Crystal record: Ni3AuAl (P213)

The starting structure is that of Au4Al (P213), with the Au on one of its sites replaced by Ni.

VASP relaxed the atoms and the lattice in PBE, with PBE PAW potentials (Al, Ni_pv, Au), a 520 eV cutoff, Gaussian smearing of 0.1 eV and 4×4×4 k-points along the computed cell's own vectors. The spins are collinear and spin–orbit coupling is left out, so no moment has an orbital part. An atom's moment is the part within a sphere round it, so the atoms' moments needn't add up to the cell's.

Computing times, on virtual CPUs of a shared Intel Xeon server
Method | k-points | Work | Runs | Total CPU time
PBE (VASP) | 4×4×4 | 1 cell of 20 atoms, relaxed | 4 | 2.6 h
A total includes any relaxation, mostly from another method's geometry, and further runs for band edges, spin states, other properties or references, whose cells and meshes can differ.

The PBE formation energy is against the pure elements, each relaxed by the same method, and has no fitted corrections. In a test on known compounds, such values lay typically 0.05 eV per atom from measured enthalpies, and over 0.18 in one case of ten. It doesn't show whether the crystal is stable against other compounds.

The crystal is cubic, P213 (No. 198), with a = 6.409 Å. These and the sites are of the conventional cell, and the computed one has 20 atoms.

Element | Site | Position | Spin moment in PBE (μB)
Al | 4a | 0.0408, 0.0408, 0.0408 | 0.00
Ni | 12b | 0.1259, 0.1925, 0.4367 | 0.00
Au | 4a | 0.2008, 0.7992, 0.2992 | 0.00

Net spin moment of the 20-atom cell: PBE gives 0.00 μB
Formation energy: PBE gives −0.130 eV/atom
Volume: PBE gives 13.16 Å³ per atom

In PBE the state given has no atom with a moment of 0.1 μB or more, and no gap or one of under 0.1 eV. Its spins started with sizes of 1.5 μB on Ni. The crystal was first relaxed from a start with parallel spins, and two other patterns of signs were then tried at that geometry. Both ended with much the same moments as the first. An order that wasn't tried may lie lower. The relaxation kept the symmetry of the atoms and their starting spins. Any distortions of under 0.02 Å were then averaged out.